Relaxed structures: LiSrP

Films of LiSrP with (11-20) faces were cut to different thicknesses. Each has the bulk's composition, and bare surfaces. The in-plane lattice was held at the bulk's, and all atoms relaxed.

The (11-20) surface of LiSrP (P63/mmc), 4.3 Å film, relaxed in HSE06:
12
Lattice="8.0367 0 0 0 7.5531 0 0 0 15.1705" pbc="T T F"
Li 6.028 0.702 6.283
Li 2.009 6.851 6.283
Sr 0 3.777 6.653
Sr 4.018 3.777 6.653
P 2.009 1.565 6.916
P 6.028 5.988 6.916
P 6.028 2.212 8.255
P 2.009 5.341 8.255
Sr 0 0 8.518
Sr 4.018 0 8.518
Li 2.009 3.074 8.887
Li 6.028 4.479 8.887

The (11-20) surface of LiSrP (P63/mmc), 4.3 Å film, relaxed in PBEsol:
12
Lattice="7.9078 0 0 0 7.5188 0 0 0 15.1705" pbc="T T F"
Li 5.931 0.71 6.253
Li 1.977 6.809 6.253
Sr 0 3.759 6.646
Sr 3.954 3.759 6.646
P 1.977 1.552 6.925
P 5.931 5.966 6.925
P 5.931 2.207 8.246
P 1.977 5.312 8.246
Sr 0 0 8.524
Sr 3.954 0 8.524
Li 1.977 3.049 8.917
Li 5.931 4.469 8.917

The (11-20) surface of LiSrP (P63/mmc), 4.3 Å film, relaxed in r2SCAN:
12
Lattice="8.0488 0 0 0 7.5751 0 0 0 15.1705" pbc="T T F"
Li 6.037 0.701 6.268
Li 2.012 6.874 6.268
Sr 0 3.788 6.649
Sr 4.024 3.788 6.649
P 2.012 1.57 6.918
P 6.037 6.005 6.918
P 6.037 2.218 8.253
P 2.012 5.358 8.253
Sr 0 0 8.522
Sr 4.024 0 8.522
Li 2.012 3.087 8.903
Li 6.037 4.488 8.903

The (11-20) surface of LiSrP (P63/mmc), 6.5 Å film, relaxed in HSE06:
18
Lattice="8.0367 0 0 0 7.5531 0 0 0 17.341" pbc="T T F"
Li 6.028 0.724 6.242
Li 2.009 6.829 6.242
P 2.009 1.563 6.527
P 6.028 5.991 6.527
Sr 0 3.777 6.645
Sr 4.018 3.777 6.645
Sr 0 0 8.67
Sr 4.018 0 8.67
P 6.028 2.413 8.67
Li 2.009 2.568 8.67
Li 6.028 4.985 8.67
P 2.009 5.14 8.67
Sr 0 3.777 10.696
Sr 4.018 3.777 10.696
P 2.009 1.563 10.814
P 6.028 5.991 10.814
Li 6.028 0.724 11.099
Li 2.009 6.829 11.099

The (11-20) surface of LiSrP (P63/mmc), 6.5 Å film, relaxed in PBEsol:
18
Lattice="7.9078 0 0 0 7.5188 0 0 0 17.341" pbc="T T F"
Li 5.931 0.743 6.212
Li 1.977 6.776 6.212
P 1.977 1.545 6.543
P 5.931 5.974 6.543
Sr 0 3.759 6.654
Sr 3.954 3.759 6.654
Sr 0 0 8.67
Sr 3.954 0 8.67
P 5.931 2.416 8.67
Li 1.977 2.558 8.67
Li 5.931 4.96 8.67
P 1.977 5.102 8.67
Sr 0 3.759 10.687
Sr 3.954 3.759 10.687
P 1.977 1.545 10.798
P 5.931 5.974 10.798
Li 5.931 0.743 11.129
Li 1.977 6.776 11.129

The (11-20) surface of LiSrP (P63/mmc), 6.5 Å film, relaxed in r2SCAN:
18
Lattice="8.0488 0 0 0 7.5751 0 0 0 17.341" pbc="T T F"
Li 6.037 0.721 6.197
Li 2.012 6.854 6.197
P 2.012 1.566 6.53
P 6.037 6.009 6.53
Sr 0 3.788 6.642
Sr 4.024 3.788 6.642
Sr 0 0 8.67
Sr 4.024 0 8.67
P 6.037 2.425 8.67
Li 2.012 2.581 8.67
Li 6.037 4.995 8.67
P 2.012 5.15 8.67
Sr 0 3.788 10.699
Sr 4.024 3.788 10.699
P 2.012 1.566 10.811
P 6.037 6.009 10.811
Li 6.037 0.721 11.144
Li 2.012 6.854 11.144

The (11-20) surface of LiSrP (P63/mmc), 8.7 Å film, relaxed in HSE06:
24
Lattice="8.0367 0 0 0 7.5531 0 0 0 19.5115" pbc="T T F"
Li 6.028 0.79 6.259
Li 2.009 6.763 6.259
P 2.009 1.513 6.647
P 6.028 6.041 6.647
Sr 0 3.777 6.662
Sr 4.018 3.777 6.662
Sr 0 0 8.54
Sr 4.018 0 8.54
P 6.028 2.412 8.501
P 2.009 5.141 8.501
Li 2.009 2.594 8.808
Li 6.028 4.959 8.808
Li 6.028 1.183 10.703
Li 2.009 6.371 10.703
P 2.009 1.364 11.011
Sr 0 3.777 10.971
Sr 4.018 3.777 10.971
P 6.028 6.189 11.011
Sr 0 0 12.85
Sr 4.018 0 12.85
P 6.028 2.264 12.865
P 2.009 5.289 12.865
Li 2.009 2.987 13.252
Li 6.028 4.566 13.252

The (11-20) surface of LiSrP (P63/mmc), 8.7 Å film, relaxed in PBEsol:
24
Lattice="7.9078 0 0 0 7.5188 0 0 0 19.5115" pbc="T T F"
Li 5.931 0.801 6.233
Li 1.977 6.717 6.233
P 1.977 1.501 6.663
Sr 0 3.759 6.674
Sr 3.954 3.759 6.674
P 5.931 6.017 6.663
Sr 0 0 8.541
Sr 3.954 0 8.541
P 5.931 2.412 8.512
P 1.977 5.107 8.512
Li 1.977 2.58 8.82
Li 5.931 4.939 8.82
Li 5.931 1.179 10.692
Li 1.977 6.339 10.692
P 1.977 1.348 11
Sr 0 3.759 10.97
Sr 3.954 3.759 10.97
P 5.931 6.171 11
Sr 0 0 12.838
Sr 3.954 0 12.838
P 5.931 2.258 12.849
P 1.977 5.261 12.849
Li 1.977 2.958 13.278
Li 5.931 4.561 13.278

The (11-20) surface of LiSrP (P63/mmc), 8.7 Å film, relaxed in r2SCAN:
24
Lattice="8.0488 0 0 0 7.5751 0 0 0 19.5115" pbc="T T F"
Li 6.037 0.788 6.223
Li 2.012 6.787 6.223
P 2.012 1.517 6.642
P 6.037 6.058 6.642
Sr 0 3.788 6.656
Sr 4.024 3.788 6.656
Sr 0 0 8.533
Sr 4.024 0 8.533
P 6.037 2.421 8.503
P 2.012 5.154 8.503
Li 2.012 2.603 8.807
Li 6.037 4.972 8.807
Li 6.037 1.185 10.705
Li 2.012 6.39 10.705
P 2.012 1.366 11.008
Sr 0 3.788 10.979
Sr 4.024 3.788 10.979
P 6.037 6.209 11.008
Sr 0 0 12.855
Sr 4.024 0 12.855
P 6.037 2.271 12.87
P 2.012 5.304 12.87
Li 2.012 3 13.289
Li 6.037 4.576 13.289

The (11-20) surface of LiSrP (P63/mmc), 10.9 Å film, relaxed in HSE06:
30
Lattice="8.0367 0 0 0 7.5531 0 0 0 21.682" pbc="T T F"
Li 6.028 0.766 6.226
Li 2.009 6.787 6.226
P 2.009 1.527 6.57
P 6.028 6.026 6.57
Sr 0 3.777 6.651
Sr 4.018 3.777 6.651
Sr 0 0 8.583
Sr 4.018 0 8.583
P 6.028 2.452 8.585
P 2.009 5.101 8.585
Li 2.009 2.544 8.73
Li 6.028 5.009 8.73
Li 6.028 1.177 10.841
P 2.009 1.302 10.841
Sr 0 3.777 10.841
Sr 4.018 3.777 10.841
P 6.028 6.251 10.841
Li 2.009 6.376 10.841
Li 2.009 2.544 12.952
Li 6.028 5.009 12.952
Sr 0 0 13.099
Sr 4.018 0 13.099
P 6.028 2.452 13.097
P 2.009 5.101 13.097
Sr 0 3.777 15.031
Sr 4.018 3.777 15.031
P 2.009 1.527 15.112
P 6.028 6.026 15.112
Li 6.028 0.766 15.456
Li 2.009 6.787 15.456

The (11-20) surface of LiSrP (P63/mmc), 10.9 Å film, relaxed in PBEsol:
30
Lattice="7.9078 0 0 0 7.5188 0 0 0 21.682" pbc="T T F"
Li 5.931 0.778 6.202
Li 1.977 6.74 6.202
P 1.977 1.515 6.595
P 5.931 6.003 6.595
Sr 0 3.759 6.671
Sr 3.954 3.759 6.671
Sr 0 0 8.589
Sr 3.954 0 8.589
P 5.931 2.449 8.599
P 1.977 5.069 8.599
Li 1.977 2.534 8.748
Li 5.931 4.985 8.748
Li 5.931 1.179 10.841
P 1.977 1.288 10.841
Sr 0 3.759 10.841
Sr 3.954 3.759 10.841
P 5.931 6.231 10.841
Li 1.977 6.339 10.841
Li 1.977 2.534 12.934
Li 5.931 4.985 12.934
Sr 0 0 13.093
Sr 3.954 0 13.093
P 5.931 2.449 13.083
P 1.977 5.069 13.083
Sr 0 3.759 15.011
Sr 3.954 3.759 15.011
P 1.977 1.515 15.087
P 5.931 6.003 15.087
Li 5.931 0.778 15.48
Li 1.977 6.74 15.48

The (11-20) surface of LiSrP (P63/mmc), 10.9 Å film, relaxed in r2SCAN:
30
Lattice="8.0488 0 0 0 7.5751 0 0 0 21.682" pbc="T T F"
Li 6.037 0.76 6.171
Li 2.012 6.815 6.171
P 2.012 1.532 6.563
Sr 0 3.788 6.645
Sr 4.024 3.788 6.645
P 6.037 6.043 6.563
Sr 0 0 8.572
Sr 4.024 0 8.572
P 6.037 2.462 8.584
P 2.012 5.113 8.584
Li 2.012 2.552 8.728
Li 6.037 5.023 8.728
Li 6.037 1.18 10.841
P 2.012 1.304 10.841
Sr 0 3.788 10.841
Sr 4.024 3.788 10.841
P 6.037 6.271 10.841
Li 2.012 6.395 10.841
Li 2.012 2.552 12.954
Li 6.037 5.023 12.954
Sr 0 0 13.11
Sr 4.024 0 13.11
P 6.037 2.462 13.098
P 2.012 5.113 13.098
Sr 0 3.788 15.037
Sr 4.024 3.788 15.037
P 2.012 1.532 15.119
P 6.037 6.043 15.119
Li 6.037 0.76 15.511
Li 2.012 6.815 15.511
